Relaxed structures: Sc2InAl2N5

Hydrostatic pressure was applied to Sc2InAl2N5. The atoms and the lattice relaxed at each pressure.

Sc2InAl2N5 (R-3m), at 4 GPa, relaxed in r2SCAN (VASP):
{"group": "R-3m", "cell": {"a": 3.067, "c": 37.688}, "sites": [["Al", "6c", 0, 0, 0.4006], ["In", "3a", 0, 0, 0], ["N", "3b", 0, 0, 0.5], ["N", "6c", 0, 0, 0.0968], ["N", "6c", 0, 0, 0.2952], ["Sc", "6c", 0, 0, 0.2016]]}

Sc2InAl2N5 (R-3m), at 4 GPa, relaxed in PBEsol (VASP):
{"group": "R-3m", "cell": {"a": 3.059, "c": 37.531}, "sites": [["Al", "6c", 0, 0, 0.4008], ["In", "3a", 0, 0, 0], ["N", "3b", 0, 0, 0.5], ["N", "6c", 0, 0, 0.0972], ["N", "6c", 0, 0, 0.295], ["Sc", "6c", 0, 0, 0.2014]]}

Sc2InAl2N5 (R-3m), at 8 GPa, relaxed in r2SCAN (VASP):
{"group": "R-3m", "cell": {"a": 3.051, "c": 37.495}, "sites": [["Al", "6c", 0, 0, 0.4006], ["In", "3a", 0, 0, 0], ["N", "3b", 0, 0, 0.5], ["N", "6c", 0, 0, 0.0967], ["N", "6c", 0, 0, 0.2952], ["Sc", "6c", 0, 0, 0.2016]]}

Sc2InAl2N5 (R-3m), at 8 GPa, relaxed in PBEsol (VASP):
{"group": "R-3m", "cell": {"a": 3.042, "c": 37.333}, "sites": [["Al", "6c", 0, 0, 0.4008], ["In", "3a", 0, 0, 0], ["N", "3b", 0, 0, 0.5], ["N", "6c", 0, 0, 0.0972], ["N", "6c", 0, 0, 0.295], ["Sc", "6c", 0, 0, 0.2014]]}

Sc2InAl2N5 (R-3m), at 12 GPa, relaxed in r2SCAN (VASP):
{"group": "R-3m", "cell": {"a": 3.035, "c": 37.314}, "sites": [["Al", "6c", 0, 0, 0.4006], ["In", "3a", 0, 0, 0], ["N", "3b", 0, 0, 0.5], ["N", "6c", 0, 0, 0.0967], ["N", "6c", 0, 0, 0.2952], ["Sc", "6c", 0, 0, 0.2016]]}

Sc2InAl2N5 (R-3m), at 12 GPa, relaxed in PBEsol (VASP):
{"group": "R-3m", "cell": {"a": 3.026, "c": 37.149}, "sites": [["Al", "6c", 0, 0, 0.4008], ["In", "3a", 0, 0, 0], ["N", "3b", 0, 0, 0.5], ["N", "6c", 0, 0, 0.0971], ["N", "6c", 0, 0, 0.295], ["Sc", "6c", 0, 0, 0.2015]]}
